Crystal record: Li2PdF4 (P4/mmm)

Li2PdF4 was built from Cs2PdF4 (P4/mmm) by replacing Cs by Li.

How was it computed?
HSE06: hybrid DFT (VASP), gave the structure
r2SCAN: meta-GGA DFT (VASP), relaxed for itself
PET-MAD-S 1.6: machine-learned potential, relaxed for itself

Computing times, on virtual CPUs of a shared Intel Xeon server
Method | k-points | One run
HSE06 (VASP) | 3×3×5 | 6.2 min on 2 CPUs
r2SCAN (VASP) | 5×5×9 | 95 s on 1 CPU
LAK (VASP) | 5×5×9 | 2.1 min on 1 CPU
rMGGAC (VASP) | 5×5×9 | 4.5 min on 1 CPU
r2SCANh (VASP) | 3×3×5 | 2.9 min on 8 CPUs
PET-MAD-S 1.6 | n/a | under 1 s on 1 CPU
One run is the wall time to compute the 7-atom cell from scratch, at fixed geometry with those k-points, plus any analysis of its bands, orbitals and charges, which differs between methods. Semilocal runs correct the energies, forces and stresses of HSE06 (VASP) and r2SCANh (VASP) for a coarse k-mesh, and a single run's time leaves them out.

A machine-learned potential finds that this structure, once disturbed, distorts and gains at least 186 meV per atom. The HSE06 k-mesh is coarse, which can put its gap about 0.05 eV off.

What does the calculation predict?
Method | Band gap (eV) | Formation energy (eV/atom) | Volume per atom (Å³) | Harmonic-mean electron mass (m_e)
HSE06 | 2.40 | −2.123 | 12.30 | n/a
r2SCAN | 0.46 | −2.188 | 11.86 | 1.593
PET-MAD-S 1.6 | n/a | −2.207 | 11.73 | n/a

In HSE06 the gap is indirect. PBEsol+DMFT in the program w2dynamics has no result, as its Monte Carlo chains stayed in different states.

What is known of its stability?
At 0 K, PBEsol in the program VASP finds it unstable, with imaginary vibration at the zone centre (down to 217i cm⁻¹).

Where are the atoms?
The crystal is tetragonal (P4/mmm). Its primitive cell in JSON:
{"lattice_angstrom": [[5.4418, 0.0, 0.0], [0.0, 5.4418, 0.0], [0.0, 0.0, 2.908]], "species": ["F", "F", "F", "F", "Pd", "Li", "Li"], "fractional": [[0.2523, 0.2523, 0.0], [0.7477, 0.7477, 0.0], [0.7477, 0.2523, 0.0], [0.2523, 0.7477, 0.0], [0.0, 0.0, 0.0], [0.0, 0.5, 0.5], [0.5, 0.0, 0.5]]}